Trigonal ZrPtSe2Te2 from first principles

ZrPtSe2Te2 was built from HfPtSe2Te2 (P-3m1; itself made from PtSe2 by substitution) by replacing Hf by Zr.

r2SCAN+rVV10: meta-GGA DFT (VASP), gave the structure
rev-vdW-DF2: plane-wave DFT (VASP), relaxed for itself
RPA@r2SCAN: random-phase approximation (VASP), at the r2SCAN+rVV10 geometry

Computing times, on virtual CPUs of a shared Intel Xeon server
Method | k-points | One run
r2SCAN+rVV10 (VASP) | 10×10×3 | 3.9 min on 1 CPU
rev-vdW-DF2 (VASP) | 10×10×3 | 96 s on 1 CPU
v2-sregTM (VASP) | 10×10×3 | 1.7 min on 1 CPU
HSE06 (VASP) | 10×10×4 | 13 min on 16 CPUs
HSE12 (VASP) | 6×6×2 | 9 min on 8 CPUs
RPA@r2SCAN (VASP) | n/a | 2.6 h on 16 CPUs
One run is the wall time to compute the 6-atom cell from scratch, at fixed geometry with those k-points, plus any analysis of its bands, orbitals and charges, which differs between methods. HSE06 (VASP) takes its exact exchange from every second k-point along each axis. The RPA's time for a cell covers about twenty starts of its program, on the primitive cell and several k-meshes, which count as one run.

The RPA's numerical error is about 5 meV per atom in a crystal with a clear gap and 15 in one without, or at times three times that, so it doesn't resolve smaller differences. The density of states is a broadened average over interpolated bands, and can be 20% or more from the value at the Fermi level itself.

The crystal is trigonal (P-3m1). Its primitive cell in POSCAR format:
ZrPtSe2Te2
1.0
3.8265 0 0
-1.9133 3.3139 0
0 0 12.0151
Se Te Zr Pt
2 2 1 1
Direct
0.6667 0.3333 0.3959
0.3333 0.6667 0.6041
0.3333 0.6667 0.1542
0.6667 0.3333 0.8458
0 0 0
0 0 0.5

Method | Formation energy (eV/atom) | Volume per atom (Å³) | Density of states at E_F (states/eV per atom)
r2SCAN+rVV10 | −0.727 | 25.39 | 0.20
rev-vdW-DF2 | −0.627 | 24.83 | 0.25
RPA@r2SCAN | −0.682 | n/a | n/a

It has no band gap in r2SCAN+rVV10, and the states at the Fermi level are mainly Zr d and Te p. It has none in HSE06 either.